Orthorhombic WTiN from first principles

WTiN was derived from ZrTiN (Pmn21; itself made from Ti2N by substitution) by replacing Zr by W.

PBEsol: plane-wave DFT (VASP), gave the structure
PET-OMat-S: machine-learned potential, relaxed for itself

Computing times, on virtual CPUs of a shared server
Method | k-points | One run
PBEsol (VASP) | 13×8×8 | 2.9 min on 2 CPUs
LAK (VASP) | 13×8×8 | 5.4 min on 2 CPUs
PET-OMat-S | n/a | under 1 s on 1 CPU
One run is the wall time to compute the 6-atom cell from scratch, at fixed geometry with those k-points, plus any analysis of its bands, orbitals and charges, which differs between methods.

The plasma energy is the unscreened one, from the bands' slopes on the Fermi surface, which was sampled on a fine grid of its own, and not on the k-mesh. It is not the plasmon's energy, which is shifted by transitions between bands. Among metals that have been measured, Drude fits to optical data mostly come within 10% of such values for simple and noble metals. They are up to about 40% lower for transition metals and their compounds, and lower still for strongly correlated ones. The mean over directions is a root mean square. Spin-orbit coupling can matter with W: in tests on metals with 5d elements, it lowered the plasma energy by 5% typically and 17% at most. The product ρλ of resistivity and mean free path follows from the Fermi surface alone, which was sampled on a fine grid of its own, and not on the k-mesh. It assumes one mean free path λ for all electrons, and gives neither ρ nor λ by itself. The smaller it is, the less resistivity a thin film's or wire's surfaces add. As a guide to real films it is rough: among metals that have been measured, fits to resistivity against thickness match it for some, and are larger for most, at times tenfold. The mean over directions is a harmonic one. Spin-orbit coupling can matter with W: in tests on W and Pt, it raised ρλ by 10 to 25%.

The crystal is orthorhombic (Pmn21). Its primitive cell in JSON:
{"lattice_angstrom": [[2.9224, 0.0, 0.0], [0.0, 5.195, 0.0], [0.0, 0.0, 4.6806]], "species": ["N", "N", "Ti", "Ti", "W", "W"], "fractional": [[0.5, 0.2433, 0.4966], [0.0, 0.7567, 0.9966], [0.5, 0.9103, 0.7443], [0.0, 0.0897, 0.2443], [0.5, 0.5852, 0.2592], [0.0, 0.4148, 0.7592]]}

At 0 K, PET-OMat-S finds no imaginary vibration in a supercell of 48 atoms.

Method | Formation energy (eV/atom) | Volume per atom (Å³) | Drude plasma energy (mean over directions), in eV | Resistivity times mean free path, ρλ (mean over directions), in 10⁻¹⁶ Ω m²
PBEsol | −0.980 | 11.84 | 4.64 | 10.9
PET-OMat-S | −0.860 | 12.18 | n/a | n/a

It has no band gap in PBEsol, and the states at the Fermi level are mainly Ti d and W d.